Relaxed structures: Co2Si3

Films of Co2Si3 with (0001) faces were cut to different thicknesses. Each has the bulk's composition, and bare surfaces. The in-plane lattice was held at the bulk's, and all atoms relaxed.

The (0001) surface of Co2Si3 (P-3m1), 4.6 Å film, relaxed in r2SCAN (VASP):
5
Lattice="3.8012 0 0 -1.9006 3.2919 0 0 0 16.2812" pbc="T T F"
Si 1.901 1.097 6.57
Co 0 2.195 7.392
Si 0 0 8.141
Co 1.901 1.097 8.889
Si 0 2.195 9.712

The (0001) surface of Co2Si3 (P-3m1), 4.6 Å film, relaxed in PBEsol (Quantum ESPRESSO):
5
Lattice="3.8064 0 0 -1.9032 3.2964 0 0 0 16.2812" pbc="T T F"
Si 1.903 1.099 6.564
Co 0 2.198 7.396
Si 0 0 8.141
Co 1.903 1.099 8.885
Si 0 2.198 9.717

The (0001) surface of Co2Si3 (P-3m1), 9.3 Å film, relaxed in r2SCAN (VASP):
10
Lattice="3.8012 0 0 -1.9006 3.2919 0 0 0 20.908" pbc="T T F"
Si 1.901 1.097 6.529
Co 0 2.195 7.418
Si 0 0 8.019
Co 1.901 1.097 8.88
Si 0 2.195 9.77
Si 1.901 1.097 11.138
Co 0 2.195 12.028
Si 0 0 12.889
Co 1.901 1.097 13.49
Si 0 2.195 14.379

The (0001) surface of Co2Si3 (P-3m1), 9.3 Å film, relaxed in PBEsol (Quantum ESPRESSO):
10
Lattice="3.8064 0 0 -1.9032 3.2964 0 0 0 20.908" pbc="T T F"
Si 1.903 1.099 6.522
Co 0 2.198 7.424
Si 0 0 8.033
Co 1.903 1.099 8.878
Si 0 2.198 9.769
Si 1.903 1.099 11.139
Co 0 2.198 12.03
Si 0 0 12.875
Co 1.903 1.099 13.484
Si 0 2.198 14.386

The (0001) surface of Co2Si3 (P-3m1), 13.9 Å film, spin-polarized, relaxed in r2SCAN (VASP):
15
Lattice="3.8012 0 0 -1.9006 3.2919 0 0 0 25.5347" pbc="T T F"
Si 1.901 1.097 6.517
Co 0 2.195 7.444
Si 0 0 7.98
Co 1.901 1.097 8.905
Si 0 2.195 9.771
Si 1.901 1.097 11.123
Co 0 2.195 12.06
Si 0 0 12.767
Co 1.901 1.097 13.475
Si 0 2.195 14.412
Si 1.901 1.097 15.764
Co 0 2.195 16.629
Si 0 0 17.555
Co 1.901 1.097 18.091
Si 0 2.195 19.017

The (0001) surface of Co2Si3 (P-3m1), 13.9 Å film, spin-polarized, relaxed in PBEsol (Quantum ESPRESSO):
15
Lattice="3.8064 0 0 -1.9032 3.2964 0 0 0 25.5347" pbc="T T F"
Si 1.903 1.099 6.528
Co 0 2.198 7.454
Si 0 0 8.012
Co 1.903 1.099 8.906
Si 0 2.198 9.777
Si 1.903 1.099 11.126
Co 0 2.198 12.066
Si 0 0 12.767
Co 1.903 1.099 13.469
Si 0 2.198 14.408
Si 1.903 1.099 15.758
Co 0 2.198 16.629
Si 0 0 17.523
Co 1.903 1.099 18.081
Si 0 2.198 19.007

The (0001) surface of Co2Si3 (P-3m1), 18.5 Å film, spin-polarized, relaxed in r2SCAN (VASP):
20
Lattice="3.8012 0 0 -1.9006 3.2919 0 0 0 30.1615" pbc="T T F"
Si 1.901 1.097 6.514
Co 0 2.195 7.445
Si 0 0 7.974
Co 1.901 1.097 8.91
Si 0 2.195 9.768
Si 1.901 1.097 11.126
Co 0 2.195 12.069
Si 0 0 12.748
Co 1.901 1.097 13.5
Si 0 2.195 14.411
Si 1.901 1.097 15.75
Co 0 2.195 16.662
Si 0 0 17.414
Co 1.901 1.097 18.093
Si 0 2.195 19.036
Si 1.901 1.097 20.393
Co 0 2.195 21.251
Si 0 0 22.188
Co 1.901 1.097 22.717
Si 0 2.195 23.648

The (0001) surface of Co2Si3 (P-3m1), 18.5 Å film, spin-polarized, relaxed in PBEsol (Quantum ESPRESSO):
20
Lattice="3.8064 0 0 -1.9032 3.2964 0 0 0 30.1615" pbc="T T F"
Si 1.903 1.099 6.52
Co 0 2.198 7.447
Si 0 0 8.003
Co 1.903 1.099 8.903
Si 0 2.198 9.771
Si 1.903 1.099 11.127
Co 0 2.198 12.07
Si 0 0 12.753
Co 1.903 1.099 13.495
Si 0 2.198 14.413
Si 1.903 1.099 15.749
Co 0 2.198 16.667
Si 0 0 17.409
Co 1.903 1.099 18.092
Si 0 2.198 19.034
Si 1.903 1.099 20.391
Co 0 2.198 21.258
Si 0 0 22.158
Co 1.903 1.099 22.715
Si 0 2.198 23.641
